Relaxed structures: SrTiO3

In SrTiO3, one Sr atom in 8 was replaced by Zr or Hf. All runs used one cell of 40 atoms, in which the atoms and the lattice relaxed.

SrTiO3 (Pm-3m), relaxed in BEEF-vdW (VASP):
{"group": "Pm-3m", "cell": {"a": 3.953}, "sites": [["O", "3c", 0, 0.5, 0.5], ["Sr", "1a", 0, 0, 0], ["Ti", "1b", 0.5, 0.5, 0.5]]}

SrTiO3 (Pm-3m), relaxed in r2SCAN+D3(BJ) (our DFT code):
{"group": "Pm-3m", "cell": {"a": 3.895}, "sites": [["O", "3c", 0, 0.5, 0.5], ["Sr", "1a", 0, 0, 0], ["Ti", "1b", 0.5, 0.5, 0.5]]}

Zr substituting for Sr in SrTiO3 (Pm-3m), 1 in 8, spin-polarized, relaxed in r2SCAN (our DFT code) (doubtful: the cell's symmetry or starting geometry may have kept it from a lower structure):
{"group": "Pm-3m", "cell": {"a": 7.791}, "sites": [["O", "12i", 0, 0.239, 0.239], ["O", "12j", 0.2468, 0.2468, 0.5], ["Sr", "1b", 0.5, 0.5, 0.5], ["Sr", "3c", 0, 0.5, 0.5], ["Sr", "3d", 0, 0, 0.5], ["Ti", "8g", 0.249, 0.249, 0.249], ["Zr", "1a", 0, 0, 0]]}

Zr substituting for Sr in SrTiO3 (Pm-3m), 1 in 8, spin-polarized, relaxed in PBEsol (our DFT code) (doubtful: the cell's symmetry or starting geometry may have kept it from a lower structure):
{"group": "Pm-3m", "cell": {"a": 7.757}, "sites": [["O", "12i", 0, 0.2383, 0.2383], ["O", "12j", 0.2465, 0.2465, 0.5], ["Sr", "1b", 0.5, 0.5, 0.5], ["Sr", "3c", 0, 0.5, 0.5], ["Sr", "3d", 0, 0, 0.5], ["Ti", "8g", 0.2489, 0.2489, 0.2489], ["Zr", "1a", 0, 0, 0]]}

Zr substituting for Sr in SrTiO3 (Pm-3m), 1 in 8, spin-polarized, relaxed in BEEF-vdW (VASP) (doubtful: the cell's symmetry or starting geometry may have kept it from a lower structure):
{"group": "Pm-3m", "cell": {"a": 7.881}, "sites": [["O", "12i", 0, 0.2391, 0.2391], ["O", "12j", 0.2467, 0.2467, 0.5], ["Sr", "1b", 0.5, 0.5, 0.5], ["Sr", "3c", 0, 0.5, 0.5], ["Sr", "3d", 0, 0, 0.5], ["Ti", "8g", 0.2489, 0.2489, 0.2489], ["Zr", "1a", 0, 0, 0]]}

Zr substituting for Sr in SrTiO3 (Pm-3m), 1 in 8, spin-polarized, relaxed in r2SCAN+D3(BJ) (our DFT code) (doubtful: the cell's symmetry or starting geometry may have kept it from a lower structure):
{"group": "Pm-3m", "cell": {"a": 7.766}, "sites": [["O", "12i", 0, 0.2391, 0.2391], ["O", "12j", 0.2468, 0.2468, 0.5], ["Sr", "1b", 0.5, 0.5, 0.5], ["Sr", "3c", 0, 0.5, 0.5], ["Sr", "3d", 0, 0, 0.5], ["Ti", "8g", 0.249, 0.249, 0.249], ["Zr", "1a", 0, 0, 0]]}

Hf substituting for Sr in SrTiO3 (Pm-3m), 1 in 8, spin-polarized, relaxed in r2SCAN (our DFT code) (doubtful: the cell's symmetry or starting geometry may have kept it from a lower structure):
{"group": "Pm-3m", "cell": {"a": 7.787}, "sites": [["Hf", "1a", 0, 0, 0], ["O", "12i", 0, 0.2359, 0.2359], ["O", "12j", 0.2459, 0.2459, 0.5], ["Sr", "1b", 0.5, 0.5, 0.5], ["Sr", "3c", 0, 0.5, 0.5], ["Sr", "3d", 0, 0, 0.5], ["Ti", "8g", 0.2487, 0.2487, 0.2487]]}

Hf substituting for Sr in SrTiO3 (Pm-3m), 1 in 8, spin-polarized, relaxed in PBEsol (our DFT code) (doubtful: the cell's symmetry or starting geometry may have kept it from a lower structure):
{"group": "Pm-3m", "cell": {"a": 7.754}, "sites": [["Hf", "1a", 0, 0, 0], ["O", "12i", 0, 0.236, 0.236], ["O", "12j", 0.2459, 0.2459, 0.5], ["Sr", "1b", 0.5, 0.5, 0.5], ["Sr", "3c", 0, 0.5, 0.5], ["Sr", "3d", 0, 0, 0.5], ["Ti", "8g", 0.2487, 0.2487, 0.2487]]}

Hf substituting for Sr in SrTiO3 (Pm-3m), 1 in 8, spin-polarized, relaxed in BEEF-vdW (VASP) (doubtful: the cell's symmetry or starting geometry may have kept it from a lower structure):
{"group": "Pm-3m", "cell": {"a": 7.876}, "sites": [["Hf", "1a", 0, 0, 0], ["O", "12i", 0, 0.2358, 0.2358], ["O", "12j", 0.2458, 0.2458, 0.5], ["Sr", "1b", 0.5, 0.5, 0.5], ["Sr", "3c", 0, 0.5, 0.5], ["Sr", "3d", 0, 0, 0.5], ["Ti", "8g", 0.2485, 0.2485, 0.2485]]}

Hf substituting for Sr in SrTiO3 (Pm-3m), 1 in 8, spin-polarized, relaxed in r2SCAN+D3(BJ) (our DFT code) (doubtful: the cell's symmetry or starting geometry may have kept it from a lower structure):
{"group": "Pm-3m", "cell": {"a": 7.763}, "sites": [["Hf", "1a", 0, 0, 0], ["O", "12i", 0, 0.236, 0.236], ["O", "12j", 0.246, 0.246, 0.5], ["Sr", "1b", 0.5, 0.5, 0.5], ["Sr", "3c", 0, 0.5, 0.5], ["Sr", "3d", 0, 0, 0.5], ["Ti", "8g", 0.2488, 0.2488, 0.2488]]}
